Relaxed structures: LaCu2In

The outermost plane of In on both faces of a (110) film of LaCu2In was replaced by Sc, Pd or Au. The film has 12 atoms in its cell. They relaxed, at the in-plane lattice that an earlier step gave it.

A (110) film of LaCu2In, about 7 Å thick, relaxed in PBEsol (our DFT code):
12
Lattice="6.7748 0 0 0 4.7905 0 0 0 17.7905" pbc="T T F"
La 0 2.395 6.41
Cu 2.031 0 6.475
Cu 4.743 0 6.475
In 3.387 2.395 6.666
In 0 0 8.895
La 3.387 0 8.895
Cu 1.457 2.395 8.895
Cu 5.317 2.395 8.895
In 3.387 2.395 11.125
Cu 2.031 0 11.315
Cu 4.743 0 11.315
La 0 2.395 11.381

A (110) film of LaCu2In, about 7 Å thick, relaxed in r2SCAN (our DFT code):
12
Lattice="6.7748 0 0 0 4.7905 0 0 0 17.7905" pbc="T T F"
Cu 2.088 0 6.373
Cu 4.686 0 6.373
La 0 2.395 6.357
In 3.387 2.395 6.602
In 0 0 8.895
La 3.387 0 8.895
Cu 1.433 2.395 8.895
Cu 5.341 2.395 8.895
In 3.387 2.395 11.189
Cu 2.088 0 11.417
Cu 4.686 0 11.417
La 0 2.395 11.433

A (110) film of LaCu2In, about 7 Å thick, relaxed in revPBE (SIESTA):
12
Lattice="6.7748 0 0 0 4.7905 0 0 0 17.7905" pbc="T T F"
La 0 2.395 6.3
Cu 1.953 0 6.4
Cu 4.822 0 6.4
In 3.387 2.395 6.54
In 0 0 8.895
La 3.387 0 8.895
Cu 1.491 2.395 8.895
Cu 5.284 2.395 8.895
In 3.387 2.395 11.25
Cu 1.953 0 11.39
Cu 4.822 0 11.39
La 0 2.395 11.491

A (110) film of LaCu2In, about 7 Å thick, with Sc for the outermost In, relaxed in PBEsol (our DFT code):
12
Lattice="6.7748 0 0 0 4.7905 0 0 0 17.9728" pbc="T T F"
La 0 2.395 6.487
Sc 3.387 2.395 6.599
Cu 1.843 0 6.738
Cu 4.932 0 6.738
In 0 0 8.986
La 3.387 0 8.986
Cu 1.556 2.395 8.986
Cu 5.219 2.395 8.986
Cu 1.843 0 11.234
Cu 4.932 0 11.234
Sc 3.387 2.395 11.374
La 0 2.395 11.485

A (110) film of LaCu2In, about 7 Å thick, with Sc for the outermost In, relaxed in r2SCAN (our DFT code):
12
Lattice="6.7748 0 0 0 4.7905 0 0 0 17.9728" pbc="T T F"
La 0 2.395 6.411
Sc 3.387 2.395 6.538
Cu 1.858 0 6.701
Cu 4.917 0 6.701
In 0 0 8.986
La 3.387 0 8.986
Cu 1.501 2.395 8.986
Cu 5.274 2.395 8.986
Cu 1.858 0 11.272
Cu 4.917 0 11.272
Sc 3.387 2.395 11.435
La 0 2.395 11.562

A (110) film of LaCu2In, about 7 Å thick, with Sc for the outermost In, relaxed in revPBE (SIESTA):
12
Lattice="6.7748 0 0 0 4.7905 0 0 0 17.9728" pbc="T T F"
La 0 2.395 6.394
Sc 3.387 2.395 6.468
Cu 1.915 0 6.563
Cu 4.86 0 6.563
In 0 0 8.986
La 3.387 0 8.986
Cu 1.606 2.395 8.986
Cu 5.168 2.395 8.986
Cu 1.915 0 11.41
Cu 4.86 0 11.41
Sc 3.387 2.395 11.505
La 0 2.395 11.579

A (110) film of LaCu2In, about 7 Å thick, with Pd for the outermost In, relaxed in PBEsol (our DFT code):
12
Lattice="6.7748 0 0 0 4.7905 0 0 0 17.9728" pbc="T T F"
La 0 2.395 6.507
Cu 2.099 0 6.584
Cu 4.676 0 6.584
Pd 3.387 2.395 7.009
In 0 0 8.986
La 3.387 0 8.986
Cu 1.44 2.395 8.986
Cu 5.335 2.395 8.986
Pd 3.387 2.395 10.964
Cu 2.099 0 11.389
Cu 4.676 0 11.389
La 0 2.395 11.465

A (110) film of LaCu2In, about 7 Å thick, with Pd for the outermost In, relaxed in r2SCAN (our DFT code):
12
Lattice="6.7748 0 0 0 4.7905 0 0 0 17.9728" pbc="T T F"
Cu 2.119 0 6.527
Cu 4.656 0 6.527
La 0 2.395 6.456
Pd 3.387 2.395 6.962
In 0 0 8.986
La 3.387 0 8.986
Cu 1.414 2.395 8.986
Cu 5.361 2.395 8.986
Pd 3.387 2.395 11.011
Cu 2.119 0 11.446
Cu 4.656 0 11.446
La 0 2.395 11.517

A (110) film of LaCu2In, about 7 Å thick, with Pd for the outermost In, relaxed in revPBE (SIESTA):
12
Lattice="6.7748 0 0 0 4.7905 0 0 0 17.9728" pbc="T T F"
La 0 2.395 6.408
Cu 2.063 0 6.483
Cu 4.712 0 6.483
Pd 3.387 2.395 6.887
In 0 0 8.986
La 3.387 0 8.986
Cu 1.483 2.395 8.986
Cu 5.291 2.395 8.986
Pd 3.387 2.395 11.086
Cu 2.063 0 11.49
Cu 4.712 0 11.49
La 0 2.395 11.564

A (110) film of LaCu2In, about 7 Å thick, with Au for the outermost In, relaxed in PBEsol (our DFT code):
12
Lattice="6.7748 0 0 0 4.7905 0 0 0 17.9728" pbc="T T F"
La 0 2.395 6.485
Cu 2.077 0 6.569
Cu 4.698 0 6.569
Au 3.387 2.395 6.916
In 0 0 8.986
La 3.387 0 8.986
Cu 1.401 2.395 8.986
Cu 5.374 2.395 8.986
Au 3.387 2.395 11.057
Cu 2.077 0 11.404
Cu 4.698 0 11.404
La 0 2.395 11.488

A (110) film of LaCu2In, about 7 Å thick, with Au for the outermost In, relaxed in r2SCAN (our DFT code):
12
Lattice="6.7748 0 0 0 4.7905 0 0 0 17.9728" pbc="T T F"
La 0 2.395 6.422
Cu 2.101 0 6.498
Cu 4.674 0 6.498
Au 3.387 2.395 6.866
In 0 0 8.986
La 3.387 0 8.986
Cu 1.367 2.395 8.986
Cu 5.408 2.395 8.986
Au 3.387 2.395 11.107
Cu 2.101 0 11.474
Cu 4.674 0 11.474
La 0 2.395 11.551

A (110) film of LaCu2In, about 7 Å thick, with Au for the outermost In, relaxed in revPBE (SIESTA):
12
Lattice="6.7748 0 0 0 4.7905 0 0 0 17.9728" pbc="T T F"
La 0 2.395 6.388
Cu 2.028 0 6.484
Cu 4.747 0 6.484
Au 3.387 2.395 6.831
In 0 0 8.986
La 3.387 0 8.986
Cu 1.448 2.395 8.986
Cu 5.327 2.395 8.986
Au 3.387 2.395 11.141
Cu 2.028 0 11.489
Cu 4.747 0 11.489
La 0 2.395 11.585
